Monoclinic Cu2AlGaCl8 from first principles

This crystal was modelled from CuGaCl4 (I-4) by replacing 50% of the Ga by Al in an ordered pattern.

Method
The geometry is from HSE06 (420 eV cutoff) under symmetry constraints. Values from r2SCAN, r2SCAN+D4+SOC and the machine-learned potential PET-OMat-S follow a separate relaxation.

Computing times, on virtual CPUs of a shared AMD EPYC server
Method | k-points | One run
HSE06 | 5×5×4 | 83 s on 6 CPUs
r2SCAN | 5×5×4 | 2 min on 1 CPU
r2SCAN+D4+SOC | 5×5×4 | 1.7 min on 2 CPUs
Hartree-Fock | 3×3×2 | 2.6 min on 2 CPUs
PET-OMat-S | n/a | under 1 s on 1 CPU
One run is the wall time to compute the 12-atom cell from scratch, at fixed geometry with those k-points, plus any analysis of its bands, orbitals and charges, which differs between methods. Semilocal runs correct the energies, forces and stresses of Hartree-Fock for a coarse k-mesh, and a single run's time leaves them out.

Structure
The crystal is monoclinic, C2 (No. 5), with a = 8.208 Å, b = 10.011 Å, c = 8.208 Å, β = 90.0°. Its sites are Cl 4c (0.488, 0.1227, 0.284), 4c (0.009, 0.1222, 0.221), 4c (0.216, 0.3798, 0.489), 4c (0.279, 0.3752, 0.010); Cu 4c (0.247, 0.2501, 0.251); Al 2b (0, 0.5013, 1/2); Ga 2a (0, 0.9987, 0). Al has 4 Cl at 2.15 Å; Ga has 4 Cl at 2.20 Å; Cu has 4 Cl at 2.35 to 2.37 Å.

Properties
Property | HSE06 | r2SCAN | r2SCAN+D4+SOC | PET-OMat-S
Band gap (eV) | 4.13 | 2.58 | 2.55 | n/a
Formation energy (eV/atom) | −1.228 | −1.257 | −1.284 | −1.231
Volume per atom (Å³) | 28.10 | 25.04 | 23.87 | 27.64
Bulk modulus (GPa) | n/a | n/a | n/a | 6
Harmonic-mean electron mass (m_e) | n/a | 0.586 | 0.568 | n/a
Shear modulus (GPa) | n/a | n/a | n/a | 5

Hartree-Fock typically makes a semiconductor's gap 5.9 eV too wide. Hartree-Fock in a DFT program disagrees on the band gap, giving 12.81 eV.

Stability
At 0 K, HSE06 finds no imaginary vibration at the zone centre.